Relaxed structures: HfTiCl8

In HfTiCl8, every Cl atom was replaced by F, Br or I. Each began in the structure of HfTiCl8, and the atoms and the lattice relaxed within its symmetry.

HfTiBr8 (P2), held on the lattice of HfTiCl8, relaxed in PBE+D3(BJ) (VASP):
{"group": "P2", "cell": {"a": 6.05, "b": 7.316, "c": 6.215, "beta": 107.94}, "sites": [["Br", "2e", 0.2448, 0.3781, 0.7462], ["Br", "2e", 0.2477, 0.8819, 0.7685], ["Br", "2e", 0.2564, 0.1289, 0.2487], ["Br", "2e", 0.2658, 0.6129, 0.2508], ["Hf", "1b", 0, 0.6633, 0.5], ["Ti", "1d", 0.5, 0.3331, 0.5]]}
